Relaxed structures: RuB2

One point defect at a time was put into RuB2: Ru vacancy; C interstitial. The perfect cell has 24 atoms. Its lattice was held, and the atoms relaxed.

A neutral Ru vacancy in RuB2 (Pmmn), 24-atom cell, relaxed in r2SCAN (VASP):
{"group": "Fmm2", "cell": {"a": 9.29, "b": 11.48, "c": 8.08}, "sites": [["B", "8d", 0.0897, 0, 0.6755], ["B", "8d", 0.1007, 0, 0.1861], ["B", "16e", 0.1002, 0.2495, 0.6825], ["B", "16e", 0.1478, 0.115, 0.3196], ["B", "16e", 0.1524, 0.1223, 0.8173], ["Ru", "4a", 0, 0, 0.9323], ["Ru", "8c", 0, 0.2457, 0.4247], ["Ru", "16e", 0.2491, 0.1249, 0.5733]]}

A neutral Ru vacancy in RuB2 (Pmmn), 24-atom cell, relaxed in PBEsol (VASP):
{"group": "Fmm2", "cell": {"a": 9.254, "b": 11.399, "c": 8.049}, "sites": [["B", "8d", 0.0904, 0, 0.675], ["B", "8d", 0.1001, 0, 0.1845], ["B", "16e", 0.1003, 0.2499, 0.6829], ["B", "16e", 0.1471, 0.1142, 0.3205], ["B", "16e", 0.1526, 0.1225, 0.8173], ["Ru", "4a", 0, 0, 0.9319], ["Ru", "8c", 0, 0.2459, 0.4261], ["Ru", "16e", 0.2493, 0.125, 0.5725]]}

A neutral C interstitial in RuB2 (Pmmn), 24-atom cell, relaxed in r2SCAN (VASP):
25
Lattice="0 4.6448 -4.0399 0 -4.6448 -4.0399 -5.7399 0 4.0399" pbc="T T T"
B -0.053 0.876 -6.506
B -1.396 -1.399 -5.461
B -1.444 1.38 -5.454
Ru -2.87 -0.092 -4.646
Ru -0.013 0.005 -4.562
Ru -1.211 2.283 -3.357
Ru -1.499 -2.262 -3.309
B -2.87 3.709 -2.675
B -2.87 -0.758 -2.56
B -2.87 1.017 -2.611
B -2.87 -3.721 -2.484
B -5.694 -0.889 -2.47
B -0.046 -0.889 -2.47
B -4.296 -3.265 -1.414
B -4.373 1.478 -1.414
B -1.367 1.478 -1.414
B -4.344 3.246 -1.422
B -4.17 -1.391 -1.299
B -1.57 -1.391 -1.299
Ru -2.87 0.333 -0.57
C -2.87 -1.565 -0.165
Ru -4.529 -2.362 0.683
Ru -4.241 2.383 0.731
B -5.687 0.876 1.574
Ru -5.727 0.005 3.518

A neutral C interstitial in RuB2 (Pmmn), 24-atom cell, relaxed in PBEsol (VASP):
25
Lattice="0 4.6269 -4.0243 0 -4.6269 -4.0243 -5.6996 0 4.0243" pbc="T T T"
B -0.059 0.874 -6.48
B -1.391 -1.388 -5.438
B -1.439 1.379 -5.426
Ru -2.85 -0.086 -4.615
Ru -0.012 0.006 -4.533
Ru -1.487 -2.257 -3.308
Ru -1.203 2.277 -3.347
B -2.85 3.687 -2.663
B -2.85 1.024 -2.599
B -2.85 -3.711 -2.474
B -5.647 -0.887 -2.457
B -0.053 -0.887 -2.457
B -2.85 -0.754 -2.549
B -4.26 -3.248 -1.402
B -4.348 1.471 -1.404
B -1.352 1.471 -1.404
B -4.309 3.239 -1.414
B -4.148 -1.38 -1.305
B -1.551 -1.38 -1.305
Ru -2.85 0.322 -0.562
C -2.85 -1.581 -0.193
Ru -4.496 -2.35 0.677
Ru -4.213 2.37 0.716
B -5.641 0.874 1.569
Ru -5.688 0.006 3.516
